Relaxed structures: GdAgO2

In GdAgO2, every Gd atom was replaced by Y, In or La. Each began in the structure of GdAgO2, and the atoms and the lattice relaxed within its symmetry.

GdAgO2 (P63/mmc), spin-polarized, relaxed in r2SCAN (VASP):
{"group": "P6_3/mmc", "cell": {"a": 3.58, "c": 12.408}, "sites": [["Ag", "2c", "1/3", "2/3", 0.25], ["Gd", "2a", 0, 0, 0], ["O", "4f", "1/3", "2/3", 0.0847]]}

YAgO2 (P63/mmc), relaxed in PBEsol (VASP):
{"group": "P6_3/mmc", "cell": {"a": 3.488, "c": 12.249}, "sites": [["Ag", "2c", "1/3", "2/3", 0.25], ["O", "4f", "1/3", "2/3", 0.0841], ["Y", "2a", 0, 0, 0]]}

InAgO2 (P63/mmc), relaxed in PBEsol (VASP):
{"group": "P6_3/mmc", "cell": {"a": 3.286, "c": 12.543}, "sites": [["Ag", "2c", "1/3", "2/3", 0.25], ["In", "2a", 0, 0, 0], ["O", "4f", "1/3", "2/3", 0.0858]]}

LaAgO2 (P63/mmc), relaxed in PBEsol (VASP):
{"group": "P6_3/mmc", "cell": {"a": 3.795, "c": 12.124}, "sites": [["Ag", "2c", "1/3", "2/3", 0.25], ["La", "2a", 0, 0, 0], ["O", "4f", "1/3", "2/3", 0.0838]]}

LaAgO2 (P63/mmc), held on the lattice of GdAgO2, relaxed in PBEsol (VASP):
{"group": "P6_3/mmc", "cell": {"a": 3.564, "c": 12.24}, "sites": [["Ag", "2c", "1/3", "2/3", 0.25], ["La", "2a", 0, 0, 0], ["O", "4f", "1/3", "2/3", 0.0887]]}

LaAgO2 (P63/mmc), held on the lattice of GdAgO2, relaxed in r2SCAN (VASP):
{"group": "P6_3/mmc", "cell": {"a": 3.579, "c": 12.408}, "sites": [["Ag", "2c", "1/3", "2/3", 0.25], ["La", "2a", 0, 0, 0], ["O", "4f", "1/3", "2/3", 0.0892]]}
